Relaxed structures: TiWAl4

In TiWAl4, one Ti atom in 4 was replaced by Nb or Hf. All runs used one cell of 24 atoms, in which the atoms and the lattice relaxed.

TiWAl4 (I-4m2), relaxed in PBE (VASP):
{"group": "I-4m2", "cell": {"a": 3.943, "c": 23.988}, "sites": [["Al", "4e", 0, 0, 0.088], ["Al", "4e", 0, 0, 0.2492], ["Al", "4f", 0, 0.5, 0.0007], ["Al", "4f", 0, 0.5, 0.1644], ["Ti", "4e", 0, 0, 0.4204], ["W", "4f", 0, 0.5, 0.6738]]}

Nb substituting for Ti in TiWAl4 (I-4m2), 1 in 4, relaxed in PBE (VASP):
24
Lattice="-3.9736 3.905 0 -3.9755 -3.907 0 1.9878 1.9535 12.059" pbc="T T T"
Al -3.97 -1.961 0.014
Al -5.974 -0.004 0.046
Al -1.975 0.002 0.046
Al -3.979 1.959 0.014
Ti -3.975 -0.001 1.939
Ti 0 0 1.944
Al -1.988 -1.954 2.127
Al -1.987 1.953 2.125
Al -5.951 0.042 3.963
Al -1.998 -0.044 3.963
W -4.056 -1.974 4.174
W -3.893 1.972 4.174
Al -1.988 -1.954 5.893
Al -3.975 -0.001 6.024
Al 0 0 6.041
Al -1.987 1.953 6.09
W -4.114 1.948 7.821
W 0.141 1.958 7.821
Al -1.986 0.088 8.101
Al -1.987 3.817 8.101
Al -3.975 -0.001 9.903
Al 0 0 9.903
Ti -1.988 -1.954 10.147
Nb -1.987 1.953 10.214

Hf substituting for Ti in TiWAl4 (I-4m2), 1 in 4, relaxed in PBE (VASP):
24
Lattice="-3.9682 3.9619 0 -3.982 -3.9757 0 1.991 1.9878 12.0147" pbc="T T T"
Al -3.982 -2.019 0.032
Al -3.969 2.005 0.032
Al -5.984 -0.019 0.066
Al -1.966 0.005 0.066
Ti -3.975 -0.007 1.947
Ti 0 0 1.963
Al -1.991 -1.988 2.131
Al -1.984 1.981 2.149
Al -6.01 -0.044 3.956
Al -1.94 0.03 3.956
W -3.901 -1.886 4.158
W -4.049 1.872 4.158
Al 0 0 5.915
Al -1.984 1.981 5.885
Al -1.991 -1.988 6.045
Al -3.975 -0.007 6.086
W -0.101 1.898 7.798
W -3.867 2.064 7.798
Al -2.024 -0.092 8.032
Al -1.944 4.054 8.032
Al -3.975 -0.007 9.863
Al 0 0 9.876
Ti -1.991 -1.988 10.117
Hf -1.984 1.981 10.086
